Relaxed structures: LaBiO3

In LaBiO3, one Bi atom in 6 was replaced by Ge, Sn or Pb. All runs used one cell of 30 atoms, in which the atoms and the lattice relaxed.

Ge substituting for Bi in LaBiO3 (R3c), 1 in 6, spin-polarized, relaxed in PBEsol (VASP):
30
Lattice="3.1073 5.382 0 3.1073 -5.382 0 0 0 -14.4789" pbc="T T T"
Ge 0 0 -14.335
La 3.107 1.794 -13.773
O 2.337 -4.001 -13.223
O 5.404 -1.358 -13.223
O 1.581 -0.023 -13.223
Bi 3.107 -1.794 -12.217
La 0 0 -11.283
O 3.95 -3.249 -10.741
O 1.425 -1.796 -10.741
O 3.946 -0.336 -10.741
Bi 3.107 1.794 -9.682
La 3.107 -1.794 -8.872
O 2.303 0.305 -8.212
O 4.799 1.842 -8.212
O 2.219 3.235 -8.212
Bi 0 0 -7.128
La 3.107 1.794 -6.346
O 4.55 0.091 -5.666
O 0.911 1.396 -5.666
O 3.861 3.895 -5.666
Bi 3.107 -1.794 -4.837
La 0 0 -3.734
O 2.294 -3.22 -3.337
O 4.749 -1.786 -3.337
O 2.279 -0.376 -3.337
Bi 3.107 1.794 -2.533
La 3.107 -1.794 -1.485
O 4.053 0.366 -1.026
O 1.398 1.689 -1.026
O 3.871 3.327 -1.026

Sn substituting for Bi in LaBiO3 (R3c), 1 in 6, spin-polarized, relaxed in PBEsol (VASP):
30
Lattice="3.1009 5.3709 0 3.1009 -5.3709 0 0 0 -14.6914" pbc="T T T"
La 3.101 1.79 -13.902
O 2.289 -3.911 -13.354
O 5.343 -1.433 -13.354
O 1.67 -0.027 -13.354
Bi 3.101 -1.79 -12.356
La 0 0 -11.509
O 3.951 -3.266 -10.837
O 1.398 -1.789 -10.837
O 3.954 -0.316 -10.837
Bi 3.101 1.79 -9.816
La 3.101 -1.79 -9.012
O 2.286 0.303 -8.299
O 4.796 1.829 -8.299
O 2.22 3.239 -8.299
Bi 0 0 -7.298
La 3.101 1.79 -6.476
O 4.529 0.054 -5.781
O 0.883 1.421 -5.781
O 3.89 3.895 -5.781
Bi 3.101 -1.79 -4.919
La 0 0 -3.925
O 2.266 -3.223 -3.385
O 4.759 -1.797 -3.385
O 2.278 -0.351 -3.385
Bi 3.101 1.79 -2.546
La 3.101 -1.79 -1.553
O 4.066 0.35 -1.017
O 1.371 1.675 -1.017
O 3.866 3.346 -1.017
Sn 0 0 -0.079

Pb substituting for Bi in LaBiO3 (R3c), 1 in 6, spin-polarized, relaxed in PBEsol (VASP):
30
Lattice="3.1015 5.372 0 3.1015 -5.372 0 0 0 -14.9347" pbc="T T T"
La 3.102 1.791 -14.131
O 2.241 -3.851 -13.467
O 5.316 -1.506 -13.467
O 1.748 -0.016 -13.467
Bi 3.102 -1.791 -12.477
La 0 0 -11.683
O 3.934 -3.287 -10.931
O 1.39 -1.763 -10.931
O 3.981 -0.322 -10.931
Bi 3.102 1.791 -9.969
La 3.102 -1.791 -9.135
O 2.276 0.313 -8.425
O 4.795 1.815 -8.425
O 2.234 3.245 -8.425
Bi 0 0 -7.48
La 3.102 1.791 -6.625
O 4.518 0.022 -5.933
O 0.861 1.448 -5.933
O 3.925 3.902 -5.933
Bi 3.102 -1.791 -5.03
La 0 0 -4.119
O 2.265 -3.244 -3.478
O 4.778 -1.788 -3.478
O 2.261 -0.34 -3.478
Bi 3.102 1.791 -2.601
La 3.102 -1.791 -1.666
O 4.004 0.344 -1.066
O 1.398 1.732 -1.066
O 3.903 3.296 -1.066
Pb 0 0 -0.102
